ScPt2Ga (P4/mmm)

This crystal was derived from ScPd2Ga (P4/mmm) by replacing Pd by Pt.

How was it computed?
The geometry is from r2SCAN (our DFT code, 500 eV cutoff) under symmetry constraints. Values from the hybrid HSE06 (our DFT code) follow a separate relaxation.

Computing times, on virtual CPUs of a shared AMD EPYC server
Method | k-points | One run
r2SCAN (our DFT code) | 11×11×6 | 31 s on 1 CPU
r2SCAN (VASP) | 11×11×6 | not given
SCAN (VASP) | 11×11×6 | not given
TM (VASP) | 11×11×6 | not given
HSE06 (our DFT code) | 9×9×5 | 40 s on 2 CPUs
HSE12 (our DFT code) | 9×9×5 | 44 s on 2 CPUs
One run is the wall time to compute the 4-atom cell from scratch, at fixed geometry with those k-points, plus any analysis of its bands, orbitals and charges, which differs between methods.

A machine-learned potential finds that this structure, once disturbed, distorts and gains at least 7 meV per atom. The plasma energy is the unscreened one, from the bands' slopes on the Fermi surface, which was sampled on a fine grid of its own, and not on the k-mesh. It is not the plasmon's energy, which is shifted by transitions between bands. Among metals that have been measured, Drude fits to optical data mostly come within 10% of such values for simple and noble metals. They are up to about 40% lower for transition metals and their compounds, and lower still for strongly correlated ones. The mean over directions is a root mean square, and can be far from the value in any one direction: here the values in the basal plane and along c differ by a factor of up to 4.9. Spin-orbit coupling can matter with Pt: in tests on metals with 5d elements, it lowered the plasma energy by 5% typically and 17% at most. The product ρλ of resistivity and mean free path follows from the Fermi surface alone, which was sampled on a fine grid of its own, and not on the k-mesh. It assumes one mean free path λ for all electrons, and gives neither ρ nor λ by itself. The smaller it is, the less resistivity a thin film's or wire's surfaces add. As a guide to real films it is rough: among metals that have been measured, fits to resistivity against thickness match it for some, and are larger for most, at times tenfold. The mean over directions is a harmonic one, and can be far from the value in any one direction: here the values in the basal plane and along c differ more than tenfold. Spin-orbit coupling can matter with Pt: in tests on W and Pt, it raised ρλ by 10 to 25%. HSE06 tends to make a metal's bands too wide and its moments too large, so a GGA is often nearer to measurement.

Where are the atoms?
The crystal is tetragonal (P4/mmm). Its primitive cell in fractional coordinates:
a, b, c = 3.373, 3.373, 5.715 Å; α, β, γ = 90°, 90°, 90°
Sc 0 0 0
Ga 0 0 0.5
Pt 0.5 0.5 0.2603
Pt 0.5 0.5 0.7397

What is known of its stability?
At 0 K, PBEsol in our DFT code finds no imaginary vibration at the zone centre, though the machine-learned potential PET-OMAD-S finds it unstable, with imaginary vibration in a supercell of 16 atoms (down to 34i cm⁻¹).

What does the calculation predict?
Property | Method and value
Formation energy (eV/atom) | r2SCAN gives −1.012, HSE06 gives −1.119
Volume per atom (Å³) | r2SCAN gives 16.25, HSE06 gives 16.22
Drude plasma energy (mean over directions), in eV | r2SCAN gives 5.58
Resistivity times mean free path, ρλ (mean over directions), in 10⁻¹⁶ Ω m² | r2SCAN gives 12.7

It has no band gap in r2SCAN. It has none in HSE06 or HSE12 either.